Relaxed structures: MgTiIrAl

In MgTiIrAl, a fraction x of the Ti atoms was replaced by Hf. Every composition used one cell of 12 atoms with 3 of these sites, and the atoms and the lattice relaxed.

MgTiIrAl (started in F-43m), relaxed in mBEEF (VASP):
{"group": "Imm2", "cell": {"a": 4.374, "b": 4.375, "c": 6.181}, "sites": [["Al", "2b", 0, 0.5, 0.2497], ["Ir", "2a", 0, 0, 0.4999], ["Mg", "2a", 0, 0, 0.9999], ["Ti", "2b", 0, 0.5, 0.7505]]}

Mg3HfTi2Ir3Al3 (Imm2), relaxed in PBEsol (our DFT code):
{"group": "Imm2", "cell": {"a": 4.421, "b": 13.255, "c": 6.263}, "sites": [["Al", "2b", 0, 0.5, 0.7529], ["Al", "4d", 0, 0.1641, 0.7481], ["Hf", "2b", 0, 0.5, 0.2496], ["Ir", "2a", 0, 0, 0.4916], ["Ir", "4d", 0, 0.3308, 0.504], ["Mg", "2a", 0, 0, 0.0164], ["Mg", "4d", 0, 0.3286, 0.992], ["Ti", "4d", 0, 0.168, 0.2507]]}

Mg3HfTi2Ir3Al3 (Imm2), relaxed in mBEEF (VASP):
{"group": "Imm2", "cell": {"a": 4.411, "b": 13.226, "c": 6.242}, "sites": [["Al", "2b", 0, 0.5, 0.7532], ["Al", "4d", 0, 0.1643, 0.7483], ["Hf", "2b", 0, 0.5, 0.25], ["Ir", "2a", 0, 0, 0.4932], ["Ir", "4d", 0, 0.3312, 0.5034], ["Mg", "2a", 0, 0, 0.0156], ["Mg", "4d", 0, 0.3293, 0.9924], ["Ti", "4d", 0, 0.1683, 0.2499]]}

Mg3Hf2TiIr3Al3 (Imm2), relaxed in PBEsol (our DFT code):
{"group": "Imm2", "cell": {"a": 4.462, "b": 13.376, "c": 6.321}, "sites": [["Al", "2b", 0, 0.5, 0.7456], ["Al", "4d", 0, 0.17, 0.7516], ["Hf", "4d", 0, 0.1654, 0.2494], ["Ir", "2a", 0, 0, 0.509], ["Ir", "4d", 0, 0.3361, 0.4951], ["Mg", "2a", 0, 0, 0.9819], ["Mg", "4d", 0, 0.3394, 0.0095], ["Ti", "2b", 0, 0.5, 0.2525]]}

MgHfIrAl (F-43m), relaxed in mBEEF (VASP):
{"group": "F-43m", "cell": {"a": 6.336}, "sites": [["Al", "4d", 0.25, 0.25, 0.75], ["Hf", "4c", 0.25, 0.25, 0.25], ["Ir", "4b", 0, 0, 0.5], ["Mg", "4a", 0, 0, 0]]}
